Relaxed structures from a DFT study of O on Se's site in As2Se3 (C2/m)

They can include metastable forms and reference structures, such as a clean host or a free molecule. Learned potentials proposed many of the starting structures, and made any amorphous part.

A periodic cell (20 As, 1 O and 29 Se atoms, charge -2), relaxed in r2SCAN+rVV10:
50
Lattice="-0.8078 0 9.4708 6.8407 -9.333 0.0162 6.8407 9.333 0.0162" pbc="T T T"
Se 5.129 1.872 0.173
Se 5.025 5.556 0.264
Se 4.933 -5.592 0.443
Se 4.914 -1.788 0.45
Se 11.893 0.012 0.374
As 2.731 1.952 1.196
As 9.553 -3.77 1.278
As 9.409 3.81 1.296
As 9.566 -0.009 1.388
As 2.312 -1.626 1.647
Se 7.095 -0.047 2.729
Se 6.958 3.573 2.713
Se 6.825 7.306 2.662
Se 7.128 -3.798 2.766
Se 7.4 -7.647 2.87
Se 10.299 -1.876 3.236
Se 10.249 1.867 3.234
Se 3.564 3.755 3.199
Se 3.176 -3.674 3.256
As 2.09 -0.141 3.804
O 3.812 0.457 3.786
As 7.731 5.545 4.021
As 8.065 -1.933 4.085
As 8.032 1.81 4.111
As 8.209 -5.683 4.176
As 4.565 1.567 5.04
As 11.647 0.039 5.428
As 4.852 -5.599 5.496
As 4.812 -2.019 5.493
As 4.946 5.627 5.48
Se 2.503 1.844 6.223
Se 9.5 -3.698 6.268
Se 9.46 3.742 6.342
Se 2.545 -1.958 6.381
Se 9.431 0.011 6.352
Se 5.736 -0.12 6.645
Se 5.824 -7.45 6.805
Se 5.829 7.571 6.792
Se 5.869 -3.774 6.869
Se 5.809 3.844 6.866
As 3.55 3.681 7.987
As 10.236 -1.855 8.222
As 10.159 1.923 8.233
As 3.24 -3.637 8.339
As 3.341 -0.098 8.269
Se 7.773 5.549 9.148
Se 7.83 -5.654 9.248
Se 7.89 -1.892 9.195
Se 0.95 0.079 9.2
Se 7.844 1.826 9.19

A periodic cell (20 As, 1 O and 29 Se atoms, charge +2), relaxed in HSE06:
50
Lattice="-0.8078 0 9.4708 6.8407 -9.333 0.0162 6.8407 9.333 0.0162" pbc="T T T"
Se 4.999 -1.915 0.227
Se 4.997 -5.592 0.334
Se 4.933 5.658 0.269
Se 11.8 0.07 0.382
As 2.175 1.885 0.616
Se 4.486 1.716 0.654
As 9.524 -3.429 1.328
As 9.47 0.114 1.28
As 9.457 3.72 1.257
As 2.696 -2.071 1.414
Se 7.837 -7.455 2.656
Se 6.973 0.005 2.742
Se 7.036 3.689 2.699
Se 7.1 -3.708 2.929
Se 3.437 -3.771 3.124
Se 10.234 -1.805 3.089
Se 7.236 7.459 3.056
Se 10.194 1.841 3.198
Se 3.726 3.887 3.382
As 8.007 -1.781 4.081
O 3.302 -0.379 4.058
As 7.985 1.847 4.072
As 8.044 5.466 4.116
As 8.326 -5.489 4.207
As 1.609 -0.25 4.628
As 4.347 -1.549 5.068
As 4.695 5.37 5.161
As 4.72 1.865 5.375
As 4.93 -5.611 5.472
As 11.769 0 5.541
Se 9.505 3.668 6.235
Se 9.39 -3.754 6.317
Se 9.486 0.029 6.327
Se 2.503 1.894 6.282
Se 2.301 -1.935 6.371
Se 5.71 3.692 6.643
Se 5.512 -0.035 6.711
Se 5.811 -7.449 6.823
Se 5.662 -3.734 6.861
Se 5.743 7.556 6.957
As 10.123 1.91 8.062
As 3.192 3.936 8.084
As 3.597 -3.825 8.219
As 10.331 -1.689 8.217
As 3.19 -0.073 8.181
Se 7.646 -5.468 8.896
Se 0.687 -0.079 8.971
Se 7.838 1.946 9.084
Se 7.812 -1.818 9.221
Se 7.742 5.677 9.391

A periodic cell (20 As, 1 O and 29 Se atoms), relaxed in HSE06:
50
Lattice="-0.8078 0 9.4708 6.8407 -9.333 0.0162 6.8407 9.333 0.0162" pbc="T T T"
Se 5.018 -5.547 0.308
Se 5.013 -1.834 0.273
Se 11.889 -0.002 0.296
Se 5.013 1.836 0.267
Se 5.02 5.548 0.305
As 2.606 -1.828 1.335
As 9.602 0.001 1.289
As 2.609 1.831 1.332
As 9.605 -3.739 1.396
As 9.604 3.739 1.394
Se 7.088 -7.364 2.669
Se 7.123 -3.685 2.744
Se 7.149 -0.002 2.733
Se 7.119 3.68 2.742
Se 7.082 7.361 2.666
O 2.804 -0.01 3.04
Se 3.437 -3.735 3.23
Se 10.332 -1.882 3.204
Se 10.329 1.88 3.207
Se 3.444 3.733 3.226
As 1.363 -0.003 3.922
As 8.049 -5.582 4.072
As 8.104 -1.852 4.085
As 8.101 1.849 4.085
As 8.039 5.578 4.069
As 4.796 -5.586 5.407
As 11.657 0.001 5.444
As 4.8 5.587 5.409
As 4.825 -1.859 5.455
As 4.831 1.858 5.453
Se 9.437 -3.729 6.321
Se 2.592 -1.867 6.255
Se 9.453 0.002 6.348
Se 2.598 1.865 6.25
Se 9.434 3.73 6.327
Se 5.808 -7.448 6.717
Se 5.808 7.449 6.719
Se 5.794 -3.705 6.76
Se 5.759 -0.001 6.836
Se 5.79 3.704 6.767
As 3.353 -3.673 8.213
As 10.201 -1.893 8.176
As 3.334 -0.005 8.179
As 10.201 1.891 8.176
As 3.355 3.673 8.214
Se 7.932 -1.884 9.214
Se 0.977 -0.001 9.207
Se 7.932 1.882 9.213
Se 7.878 -5.694 9.276
Se 7.88 5.689 9.274

A periodic cell (20 As, 1 O and 29 Se atoms, charge -1, net moment 1 μB), relaxed in HSE06:
50
Lattice="-0.8078 0 9.4708 6.8407 -9.333 0.0162 6.8407 9.333 0.0162" pbc="T T T"
Se 5.08 -1.924 0.196
Se 5.08 1.947 0.205
Se 4.945 -5.553 0.342
Se 11.771 0.009 0.302
Se 4.945 5.575 0.341
As 2.801 -1.808 1.125
As 2.803 1.84 1.136
As 9.474 -3.848 1.265
As 9.477 3.877 1.27
As 9.548 0.013 1.478
Se 6.962 -7.518 2.726
Se 6.969 7.537 2.728
Se 7.032 -3.743 2.793
Se 7.137 0.007 2.769
Se 7.036 3.763 2.805
Se 3.356 -3.637 3.221
Se 10.26 -1.846 3.199
Se 10.26 1.862 3.204
Se 3.35 3.648 3.22
As 7.963 -5.652 4.057
As 8.065 -1.898 4.12
O 4.075 0.011 4.061
As 8.065 1.915 4.126
As 7.972 5.673 4.065
As 0.454 0.01 4.265
As 4.647 -1.459 4.958
As 4.645 1.482 4.96
As 11.632 0.008 5.41
As 4.838 -5.614 5.466
As 4.849 5.635 5.47
Se 9.434 -3.687 6.206
Se 2.599 -1.819 6.201
Se 2.597 1.841 6.204
Se 9.423 3.705 6.207
Se 9.255 0.01 6.459
Se 5.787 0.011 6.567
Se 5.717 -7.521 6.756
Se 5.723 7.541 6.761
Se 5.756 -3.898 6.933
Se 5.759 3.915 6.938
As 3.255 0.012 7.771
As 3.625 -3.753 8.145
As 3.627 3.773 8.147
As 10.026 -1.807 8.162
As 10.023 1.826 8.17
Se 1.057 0.005 8.94
Se 7.808 -1.939 9.246
Se 7.79 -5.757 9.341
Se 7.805 1.955 9.25
Se 7.789 5.778 9.343

A periodic cell (20 As, 1 O and 29 Se atoms, charge -2), relaxed in HSE06:
50
Lattice="-0.8078 0 9.4708 6.8407 -9.333 0.0162 6.8407 9.333 0.0162" pbc="T T T"
Se 5.057 -1.965 0.246
Se 4.924 -5.617 0.303
Se 5.052 1.888 0.257
Se 4.927 5.544 0.311
Se 11.768 -0.035 0.361
As 9.458 -3.888 1.242
As 2.681 -1.944 1.247
As 2.684 1.888 1.257
As 9.462 3.829 1.252
As 9.569 -0.031 1.44
Se 7.032 -7.437 2.683
Se 7.046 7.364 2.688
Se 7.014 -3.744 2.754
Se 7.058 -0.038 2.815
Se 7.025 3.667 2.779
Se 3.384 -3.777 3.176
Se 10.236 -1.896 3.163
O 2.773 -0.03 3.187
Se 10.24 1.809 3.163
Se 3.372 3.689 3.178
As 7.961 -5.649 4.012
As 1.323 -0.034 3.999
As 7.982 5.578 4.026
As 8.046 -1.924 4.102
As 8.055 1.844 4.117
As 4.811 -1.265 5.102
As 4.817 1.206 5.112
As 11.667 -0.042 5.429
As 4.97 -5.689 5.511
As 4.992 5.602 5.526
Se 9.554 -3.737 6.216
Se 2.746 -1.814 6.183
Se 2.751 1.747 6.195
Se 9.535 3.649 6.21
Se 9.413 -0.047 6.301
Se 5.827 -7.607 6.769
Se 5.985 -0.038 6.804
Se 5.838 7.531 6.773
Se 5.832 -3.994 6.989
Se 5.849 3.909 7.008
As 3.305 -0.033 8.022
As 3.637 -3.74 8.099
As 3.641 3.672 8.102
As 10.081 -1.934 8.175
As 10.073 1.851 8.182
Se 1.068 -0.045 9.038
Se 7.841 -1.973 9.139
Se 7.837 1.883 9.153
Se 7.799 -5.759 9.268
Se 7.794 5.688 9.279

A periodic cell (20 As, 1 O and 29 Se atoms, charge +1, net moment 1 μB), relaxed in HSE06:
50
Lattice="-0.8078 0 9.4708 6.8407 -9.333 0.0162 6.8407 9.333 0.0162" pbc="T T T"
Se 11.976 0.134 0.282
Se 5.079 1.795 0.326
Se 5.021 -5.513 0.405
Se 4.856 -1.858 0.438
Se 5.321 5.611 0.7
As 2.483 -2.019 1.153
As 9.66 0.022 1.169
As 2.759 1.715 1.156
As 9.643 3.676 1.447
As 9.904 -3.651 1.665
Se 6.622 7.06 2.164
Se 7.171 -0.024 2.699
Se 6.964 3.508 2.659
Se 7.03 -7.134 2.764
Se 7.122 -3.575 2.762
Se 3.157 -3.646 3.157
Se 10.31 1.996 3.249
O 1.15 -0.867 3.336
Se 10.365 -1.831 3.36
Se 3.456 3.806 3.402
As 7.67 5.543 3.801
As 7.984 -5.397 4.145
As 8.058 -1.805 4.139
As 8.042 1.832 4.056
As 0.853 0.431 4.352
As 4.71 5.579 5.254
As 12.056 0.116 5.397
As 4.878 1.787 5.439
As 4.907 -5.503 5.451
As 4.968 -1.832 5.501
Se 2.701 -1.809 6.292
Se 9.499 3.836 6.345
Se 9.48 -3.655 6.415
Se 9.605 0.034 6.433
Se 2.674 2.005 6.45
Se 5.879 3.647 6.564
Se 5.988 7.529 6.553
Se 5.905 -7.292 6.809
Se 5.909 -3.683 6.816
Se 5.893 -0.003 6.845
As 10.329 -1.704 8.032
As 3.355 -3.794 8.171
As 3.369 -0.18 8.158
As 10.26 1.891 8.166
As 3.493 3.55 8.211
Se 1.04 0.043 8.999
Se 7.882 5.586 9.039
Se 8.144 -1.863 9.198
Se 7.969 1.83 9.185
Se 8.092 -5.723 9.345

A periodic cell (20 As, 1 O and 29 Se atoms, charge +2), relaxed in DD-RSH-CAM:
50
Lattice="-0.8078 0 9.4708 6.8407 -9.333 0.0162 6.8407 9.333 0.0162" pbc="T T T"
Se 5.018 -1.899 0.202
Se 5.011 -5.595 0.326
Se 4.947 5.638 0.273
Se 11.812 0.052 0.371
Se 4.465 1.761 0.619
As 2.155 1.86 0.62
As 9.466 0.096 1.295
As 9.468 3.705 1.278
As 9.52 -3.467 1.373
As 2.686 -2.046 1.396
Se 7.858 -7.492 2.68
Se 6.994 0.019 2.697
Se 7.046 3.701 2.665
Se 7.127 -3.724 2.935
Se 7.239 7.494 3.004
Se 3.436 -3.749 3.142
Se 10.244 -1.806 3.116
Se 10.195 1.844 3.207
Se 3.738 3.88 3.384
O 3.299 -0.368 4.036
As 7.999 -1.774 4.085
As 7.968 1.859 4.06
As 8.026 5.506 4.104
As 8.367 -5.478 4.287
As 1.636 -0.192 4.587
As 4.334 -1.56 5.048
As 4.699 5.399 5.183
As 4.904 -5.609 5.444
As 4.731 1.879 5.382
As 11.757 -0.007 5.535
Se 9.372 -3.743 6.305
Se 9.469 0.018 6.331
Se 2.499 1.896 6.263
Se 9.479 3.677 6.252
Se 2.307 -1.928 6.377
Se 5.508 -0.046 6.719
Se 5.691 3.705 6.692
Se 5.797 -7.446 6.82
Se 5.652 -3.71 6.805
Se 5.746 7.529 6.944
As 3.213 -0.1 8.15
As 10.151 1.9 8.089
As 3.207 3.906 8.132
As 3.559 -3.831 8.196
As 10.307 -1.707 8.226
Se 7.629 -5.466 8.929
Se 0.682 -0.116 8.965
Se 7.842 1.933 9.123
Se 7.814 -1.833 9.243
Se 7.759 5.672 9.376

A periodic cell (20 As, 1 O and 29 Se atoms), relaxed in DD-RSH-CAM:
50
Lattice="-0.8078 0 9.4708 6.8407 -9.333 0.0162 6.8407 9.333 0.0162" pbc="T T T"
Se 5.022 -5.546 0.302
Se 5.023 -1.832 0.268
Se 11.895 -0.002 0.289
Se 5.023 1.833 0.261
Se 5.024 5.549 0.3
As 2.604 -1.82 1.346
As 9.596 0 1.295
As 2.606 1.824 1.343
As 9.594 -3.743 1.396
As 9.593 3.743 1.394
Se 7.092 -7.368 2.675
Se 7.134 -3.69 2.748
Se 7.163 -0.002 2.736
Se 7.13 3.684 2.747
Se 7.087 7.364 2.671
O 2.78 -0.011 3.047
Se 3.45 -3.731 3.235
Se 10.346 -1.88 3.21
Se 10.342 1.879 3.213
Se 3.458 3.73 3.231
As 1.359 -0.003 3.932
As 8.061 -5.586 4.091
As 8.115 -1.854 4.101
As 8.111 1.849 4.103
As 8.05 5.582 4.088
As 4.787 -5.588 5.39
As 4.822 -1.863 5.445
As 11.646 0.001 5.433
As 4.828 1.862 5.439
As 4.791 5.589 5.391
Se 2.58 -1.863 6.244
Se 2.589 1.862 6.24
Se 9.424 -3.732 6.313
Se 9.437 0.002 6.343
Se 9.421 3.733 6.32
Se 5.798 -7.446 6.716
Se 5.799 7.447 6.718
Se 5.791 -3.707 6.756
Se 5.757 0.001 6.832
Se 5.785 3.706 6.763
As 3.36 -3.673 8.206
As 10.208 -1.892 8.171
As 3.342 -0.006 8.17
As 10.208 1.891 8.171
As 3.361 3.674 8.208
Se 7.927 -1.885 9.219
Se 0.972 -0.001 9.21
Se 7.926 1.883 9.218
Se 7.874 -5.695 9.283
Se 7.876 5.69 9.281

A periodic cell (20 As, 1 O and 29 Se atoms, charge -1, net moment 1 μB), relaxed in DD-RSH-CAM:
50
Lattice="-0.8078 0 9.4708 6.8407 -9.333 0.0162 6.8407 9.333 0.0162" pbc="T T T"
Se 5.05 -1.897 0.201
Se 5.048 1.918 0.209
Se 4.952 -5.554 0.309
Se 11.797 0.013 0.268
Se 4.956 5.576 0.309
As 2.749 -1.825 1.126
As 2.75 1.854 1.133
As 9.505 -3.816 1.286
As 9.504 3.842 1.291
As 9.537 0.009 1.437
Se 6.958 -7.507 2.714
Se 6.966 7.531 2.719
Se 7.061 -3.743 2.791
Se 7.156 0.008 2.777
Se 7.06 3.76 2.803
Se 3.381 -3.642 3.206
Se 10.293 -1.87 3.211
Se 10.294 1.883 3.216
Se 3.372 3.658 3.204
As 7.987 -5.651 4.069
As 8.094 -1.895 4.139
O 4.072 0.01 4.114
As 8.097 1.915 4.147
As 7.998 5.669 4.075
As 0.447 0.014 4.255
As 4.636 -1.47 4.977
As 4.635 1.489 4.978
As 4.828 -5.587 5.442
As 11.591 0.009 5.378
As 4.843 5.608 5.451
Se 9.423 -3.728 6.222
Se 2.587 -1.818 6.234
Se 2.589 1.839 6.236
Se 9.41 3.745 6.219
Se 9.245 0.008 6.436
Se 5.756 0.01 6.622
Se 5.697 -7.516 6.745
Se 5.704 7.539 6.751
Se 5.745 -3.872 6.906
Se 5.753 3.89 6.914
As 3.308 0.013 7.889
As 3.561 -3.721 8.074
As 3.564 3.745 8.078
As 10.074 -1.83 8.168
As 10.07 1.85 8.17
Se 1.046 0.008 8.961
Se 7.789 -5.724 9.313
Se 7.81 -1.908 9.268
Se 7.809 1.922 9.273
Se 7.788 5.744 9.316

A periodic cell (20 As, 1 O and 29 Se atoms, charge -2), relaxed in DD-RSH-CAM:
50
Lattice="-0.8078 0 9.4708 6.8407 -9.333 0.0162 6.8407 9.333 0.0162" pbc="T T T"
Se 4.935 -5.623 0.283
Se 5.05 -1.94 0.257
Se 11.782 -0.032 0.336
Se 5.038 1.841 0.279
Se 4.944 5.551 0.302
As 9.485 -3.871 1.285
As 2.663 -1.939 1.251
As 2.662 1.87 1.263
As 9.485 3.801 1.294
As 9.542 -0.035 1.393
Se 7.025 -7.42 2.653
Se 7.044 -3.748 2.744
Se 7.052 7.354 2.665
Se 7.083 -0.037 2.805
Se 7.06 3.678 2.778
O 2.744 -0.015 3.111
Se 3.416 -3.759 3.181
Se 10.26 -1.915 3.174
Se 10.269 1.823 3.177
Se 3.398 3.679 3.184
As 1.311 -0.027 3.94
As 7.985 -5.652 4.017
As 8.014 5.586 4.042
As 8.069 -1.921 4.112
As 8.087 1.847 4.134
As 4.792 -1.273 5.12
As 4.797 1.219 5.129
As 11.633 -0.044 5.409
As 4.946 -5.669 5.494
As 4.974 5.581 5.515
Se 2.725 -1.819 6.195
Se 2.729 1.755 6.214
Se 9.503 3.696 6.237
Se 9.528 -3.789 6.259
Se 9.382 -0.049 6.281
Se 5.785 -7.605 6.776
Se 5.952 -0.035 6.831
Se 5.797 7.528 6.782
Se 5.826 -3.974 6.942
Se 5.852 3.892 6.958
As 3.59 -3.735 8.063
As 3.353 -0.037 8.098
As 3.591 3.664 8.074
As 10.115 -1.941 8.185
As 10.105 1.855 8.186
Se 1.075 -0.041 9.066
Se 7.834 -5.741 9.242
Se 7.843 -1.945 9.178
Se 7.836 1.86 9.185
Se 7.82 5.662 9.262

A periodic cell (20 As, 1 O and 29 Se atoms, charge +1, net moment 1 μB), relaxed in DD-RSH-CAM:
50
Lattice="-0.8078 0 9.4708 6.8407 -9.333 0.0162 6.8407 9.333 0.0162" pbc="T T T"
Se 12.003 0.124 0.261
Se 5.067 1.823 0.316
Se 5.039 -5.525 0.371
Se 4.884 -1.859 0.416
Se 5.332 5.637 0.554
As 2.484 -1.969 1.15
As 2.746 1.805 1.202
As 9.681 0.044 1.262
As 9.643 3.722 1.405
As 9.861 -3.661 1.555
Se 6.646 7.092 2.117
Se 7.21 -3.61 2.736
Se 7.238 -0.018 2.73
Se 7.013 3.509 2.676
Se 7.043 -7.204 2.766
Se 3.178 -3.633 3.17
Se 10.372 1.981 3.255
Se 10.408 -1.841 3.363
O 1.079 -0.933 3.361
Se 3.51 3.732 3.353
As 7.679 5.578 3.784
As 8.069 -5.456 4.13
As 8.119 1.845 4.104
As 8.122 -1.834 4.163
As 0.781 0.36 4.381
As 4.724 5.601 5.283
As 4.85 -5.519 5.399
As 11.901 0.078 5.394
As 4.86 1.809 5.429
As 4.95 -1.823 5.481
Se 2.694 -1.827 6.307
Se 9.463 3.834 6.333
Se 9.466 -3.689 6.392
Se 2.635 1.969 6.438
Se 9.543 0.007 6.454
Se 5.849 3.647 6.64
Se 5.905 7.507 6.614
Se 5.845 -7.307 6.766
Se 5.885 -3.686 6.8
Se 5.868 0.003 6.846
As 10.364 -1.72 8.135
As 10.24 1.916 8.131
As 3.494 3.596 8.148
As 3.416 -3.729 8.163
As 3.378 -0.115 8.17
Se 1.043 0.075 9.027
Se 7.92 5.589 9.067
Se 7.964 1.821 9.227
Se 8.052 -5.66 9.34
Se 8.12 -1.881 9.294

A periodic cell (20 As and 30 Se atoms), relaxed in HSE06:
50
Lattice="-0.8078 0 9.4708 6.8407 -9.333 0.0162 6.8407 9.333 0.0162" pbc="T T T"
Se 4.978 -5.628 0.285
Se 4.986 -1.871 0.291
Se 11.813 0 0.3
Se 4.984 1.872 0.291
Se 4.973 5.6 0.284
As 9.544 -3.746 1.327
As 2.718 -1.879 1.298
As 9.524 -0.015 1.29
As 2.693 1.867 1.272
As 9.553 3.716 1.31
Se 7.062 -7.482 2.698
Se 7.059 -3.743 2.708
Se 7.058 -0.003 2.721
Se 7.068 3.742 2.723
Se 7.071 7.446 2.708
Se 3.438 -3.744 3.17
Se 10.248 -1.883 3.191
Se 3.42 -0.001 3.198
Se 10.259 1.872 3.191
Se 3.414 3.741 3.178
As 8.022 -5.616 4.036
As 8.024 -1.87 4.049
As 1.185 -0.007 4.027
As 8.034 1.865 4.053
As 8.049 5.597 4.06
As 4.8 -5.602 5.402
As 4.811 -1.869 5.398
As 11.645 -0.008 5.427
As 4.819 1.864 5.414
As 4.809 5.598 5.418
Se 9.417 -3.737 6.3
Se 2.591 -1.878 6.291
Se 9.422 -0.008 6.262
Se 2.595 1.874 6.276
Se 9.416 3.744 6.298
Se 5.763 -7.466 6.748
Se 5.782 -3.739 6.723
Se 5.789 -0.006 6.735
Se 5.773 3.738 6.759
Se 5.772 7.46 6.761
As 3.286 -3.745 8.11
As 3.299 3.722 8.132
As 10.143 -1.89 8.171
As 3.342 -0.005 8.188
As 10.165 1.854 8.191
Se 7.863 -5.619 9.176
Se 7.857 -1.871 9.176
Se 1.044 -0.005 9.163
Se 7.868 1.853 9.186
Se 7.882 5.606 9.168
